Relaxed structures: MgCd3Zn2O6

One point defect at a time was put into MgCd3Zn2O6: O vacancy (site 3 of 6); Zn-on-Cd antisite (site 2 of 3); Cd vacancy (site 3 of 3). The perfect cell has 24 atoms. Its lattice was held, and the atoms relaxed.

MgCd3Zn2O6 (Pm), relaxed in r2SCAN+D4:
{"group": "Pm", "cell": {"a": 5.836, "b": 3.362, "c": 8.431, "beta": 90.41}, "sites": [["Cd", "1a", 0.1659, 0, 0.3259], ["Cd", "1b", 0.3331, 0.5, 0.6793], ["Cd", "1b", 0.6751, 0.5, 0.3426], ["Mg", "1b", 0.9937, 0.5, 0.9893], ["O", "1a", 0.1384, 0, 0.5843], ["O", "1a", 0.5072, 0, 0.23], ["O", "1a", 0.8325, 0, 0.914], ["O", "1b", 0.3323, 0.5, 0.937], ["O", "1b", 0.6886, 0.5, 0.6013], ["O", "1b", 0.9949, 0.5, 0.2177], ["Zn", "1a", 0.5061, 0, 0.9989], ["Zn", "1a", 0.8322, 0, 0.6798]]}

A neutral O vacancy (site 3 of 6) in MgCd3Zn2O6 (Pm), 24-atom cell, relaxed in r2SCAN:
23
Lattice="0 6.7476 0 -5.8567 -3.3738 -0.0171 0.0242 -3.3738 8.4458" pbc="T T T"
Mg -0.028 0 0.025
Mg -0.045 3.374 0.269
O -3.934 0 0.509
O -3.916 3.374 0.501
O -0.989 1.68 0.679
O -0.989 5.068 0.679
Zn -0.968 1.662 2.721
Cd -3.902 3.374 2.697
Zn -0.968 5.086 2.721
Cd -3.86 0 2.777
O -1.801 3.374 3.313
O -1.793 0 3.414
O -5.026 -1.684 3.494
O -5.026 1.684 3.494
Cd -1.882 3.374 5.519
Cd -4.988 -4.848 5.74
Cd -4.988 -1.9 5.74
Cd -1.635 0 5.698
O -2.9 -1.654 6.422
O -2.9 1.654 6.422
O -5.803 0 6.501
Zn -2.902 -1.68 8.394
Zn -2.902 1.68 8.394

A neutral O vacancy (site 3 of 6) in MgCd3Zn2O6 (Pm), 24-atom cell, relaxed in PBEsol:
23
Lattice="0 6.7388 0 -5.8471 -3.3694 -0.0129 0.0183 -3.3694 8.4209" pbc="T T T"
Mg -0.028 0 0.025
Mg -0.045 3.369 0.263
O -3.918 0 0.511
O -3.903 3.369 0.504
O -0.993 1.676 0.679
O -0.993 5.063 0.679
Zn -0.971 1.66 2.715
Cd -3.894 3.369 2.694
Zn -0.971 5.079 2.715
Cd -3.857 0 2.77
O -1.801 3.369 3.313
O -1.795 0 3.41
O -5.017 -1.683 3.487
O -5.017 1.683 3.487
Cd -1.887 3.369 5.511
Cd -4.986 -4.84 5.721
Cd -4.986 -1.899 5.721
Cd -1.639 0 5.682
O -2.903 -1.65 6.402
O -2.903 1.65 6.402
O -5.793 0 6.473
Zn -2.901 -1.677 8.375
Zn -2.901 1.677 8.375

A neutral O vacancy (site 3 of 6) in MgCd3Zn2O6 (Pm), 24-atom cell, relaxed in r2SCAN+D4:
23
Lattice="0 6.7245 0 -5.8357 -3.3623 -0.0209 0.0297 -3.3623 8.4312" pbc="T T T"
Mg -0.028 0 0.024
Mg -0.045 3.362 0.26
O -3.92 0 0.506
O -3.902 3.362 0.497
O -0.985 1.673 0.676
O -0.985 5.051 0.676
Zn -0.964 1.655 2.713
Cd -3.89 3.362 2.688
Zn -0.964 5.069 2.713
Cd -3.846 0 2.769
O -1.794 3.362 3.303
O -1.785 0 3.409
O -5.009 -1.678 3.491
O -5.009 1.678 3.491
Cd -1.867 3.362 5.502
Cd -4.966 -4.827 5.731
Cd -4.966 -1.897 5.731
Cd -1.622 0 5.687
O -2.884 -1.649 6.41
O -2.884 1.649 6.41
O -5.776 0 6.488
Zn -2.885 -1.675 8.378
Zn -2.885 1.675 8.378

A neutral Zn-on-Cd antisite (site 2 of 3) in MgCd3Zn2O6 (Pm), 24-atom cell, relaxed in r2SCAN:
24
Lattice="0 6.7476 0 -5.8567 -3.3738 -0.0171 0.0242 -3.3738 8.4458" pbc="T T T"
Mg -0.047 0 0.096
Mg -0.07 3.374 0.07
O -3.907 0 0.465
O -3.911 3.374 0.497
O -1.001 1.677 0.753
O -1.001 5.071 0.753
Cd -3.816 0 2.683
Cd -3.868 3.374 2.681
Zn -0.972 -1.662 2.766
Zn -0.972 1.662 2.766
O -1.797 3.374 3.379
O -4.996 -1.675 3.469
O -4.996 1.675 3.469
O -1.799 0 3.6
Zn -1.897 0 5.645
Cd -1.921 3.374 5.571
Cd -4.887 -5.054 5.665
Cd -4.887 -1.693 5.665
O -2.829 -1.57 6.408
O -2.829 1.57 6.408
O -0.142 0 6.54
O -0.023 3.374 6.604
Zn -2.867 -1.667 8.391
Zn -2.867 1.667 8.391

A neutral Zn-on-Cd antisite (site 2 of 3) in MgCd3Zn2O6 (Pm), 24-atom cell, relaxed in PBEsol:
24
Lattice="0 6.7388 0 -5.8471 -3.3694 -0.0129 0.0183 -3.3694 8.4209" pbc="T T T"
Mg -0.047 0 0.097
Mg -0.069 3.369 0.071
O -3.894 0 0.47
O -3.898 3.369 0.501
O -1.004 1.675 0.752
O -1.004 5.063 0.752
Cd -3.816 0 2.68
Cd -3.865 3.369 2.68
Zn -0.978 -1.659 2.759
Zn -0.978 1.659 2.759
O -1.801 3.369 3.375
O -4.991 -1.673 3.459
O -4.991 1.673 3.459
O -1.803 0 3.589
Cd -4.879 -5.047 5.648
Cd -4.879 -1.692 5.648
Zn -1.898 0 5.626
Cd -1.924 3.369 5.559
O -2.828 -1.568 6.391
O -2.828 1.568 6.391
O -0.141 0 6.51
O -0.022 3.369 6.573
Zn -2.867 -1.666 8.375
Zn -2.867 1.666 8.375

A neutral Zn-on-Cd antisite (site 2 of 3) in MgCd3Zn2O6 (Pm), 24-atom cell, relaxed in r2SCAN+D4:
24
Lattice="0 6.7245 0 -5.8357 -3.3623 -0.0209 0.0297 -3.3623 8.4312" pbc="T T T"
Mg -0.047 0 0.096
Mg -0.07 3.362 0.072
O -3.894 0 0.461
O -3.898 3.362 0.492
O -0.998 1.671 0.752
O -0.998 5.054 0.752
Cd -3.798 0 2.672
Cd -3.852 3.362 2.67
Zn -0.967 -1.655 2.76
Zn -0.967 1.655 2.76
O -1.789 3.362 3.371
O -4.975 -1.669 3.461
O -4.975 1.669 3.461
O -1.789 0 3.596
Zn -1.885 0 5.633
Cd -1.91 3.362 5.556
Cd -4.865 -5.037 5.651
Cd -4.865 -1.688 5.651
O -2.814 -1.565 6.396
O -2.814 1.565 6.396
O -0.138 0 6.534
O -0.021 3.362 6.596
Zn -2.851 -1.662 8.374
Zn -2.851 1.662 8.374

A neutral Cd vacancy (site 3 of 3) in MgCd3Zn2O6 (Pm), 24-atom cell, spin-polarized, relaxed in r2SCAN:
23
Lattice="0 6.7476 0 -5.8567 -3.3738 -0.0171 0.0242 -3.3738 8.4458" pbc="T T T"
Zn -2.904 5.061 -0.006
Mg -0.036 0.017 0.137
Zn -2.892 1.687 0.07
Mg -0.036 3.357 0.137
O -3.906 0.001 0.521
O -3.906 3.373 0.521
O -0.979 5.061 0.69
O -0.991 1.687 0.761
Cd -3.984 -3.3 2.74
Cd -3.984 -0.074 2.74
Zn -1.006 1.687 2.729
Zn -1.025 5.061 2.675
O -1.88 -0.013 3.325
O -1.88 3.387 3.325
O -5.081 1.687 3.437
O -5.131 -1.687 3.519
Cd -1.82 0.039 5.473
Cd -1.82 3.335 5.473
Cd -4.743 1.687 5.567
O -2.802 1.687 6.478
O -2.588 -1.687 6.582
O -0.04 -0.192 6.64
O -0.04 3.565 6.64

A neutral Cd vacancy (site 3 of 3) in MgCd3Zn2O6 (Pm), 24-atom cell, spin-polarized, relaxed in PBEsol:
23
Lattice="0 6.7388 0 -5.8471 -3.3694 -0.0129 0.0183 -3.3694 8.4209" pbc="T T T"
Zn -2.892 5.054 0.031
Mg -0.028 -0.008 0.098
Mg -0.028 3.378 0.098
O -3.883 0.007 0.533
O -3.883 3.362 0.533
O -1.013 1.685 0.706
O -0.985 5.054 0.74
Cd -3.925 -3.358 2.737
Cd -3.925 -0.012 2.737
Zn -1.036 1.685 2.679
Zn -1.001 5.054 2.719
O -5.088 -1.685 3.274
O -1.85 0.002 3.366
O -1.85 3.367 3.366
O -5.05 1.685 3.499
Cd -1.836 0.016 5.55
Cd -1.836 3.353 5.55
Cd -4.836 -5.054 5.682
O -2.747 -1.685 6.484
O -2.842 1.685 6.488
O 0.003 -0.038 6.577
O 0.003 3.408 6.577
Zn -2.89 -1.685 8.398

A neutral Cd vacancy (site 3 of 3) in MgCd3Zn2O6 (Pm), 24-atom cell, spin-polarized, relaxed in r2SCAN+D4:
23
Lattice="0 6.7245 0 -5.8357 -3.3623 -0.0209 0.0297 -3.3623 8.4312" pbc="T T T"
Zn -2.889 5.043 -0.005
Mg -0.03 0.012 0.129
Zn -2.883 1.681 0.059
Mg -0.03 3.35 0.129
O -3.89 0.001 0.525
O -3.89 3.361 0.525
O -0.982 1.681 0.749
O -0.971 5.043 0.691
Cd -3.985 -3.286 2.74
Cd -3.985 -0.076 2.74
Zn -1.017 1.681 2.712
Zn -1.03 5.043 2.668
O -1.885 -0.012 3.315
O -1.885 3.375 3.315
O -5.074 1.681 3.441
O -5.135 -1.681 3.525
Cd -1.79 0.039 5.46
Cd -1.79 3.323 5.46
Cd -4.713 1.681 5.567
O -2.774 1.681 6.47
O -2.583 -1.681 6.558
O -0.012 -0.164 6.621
O -0.012 3.526 6.621
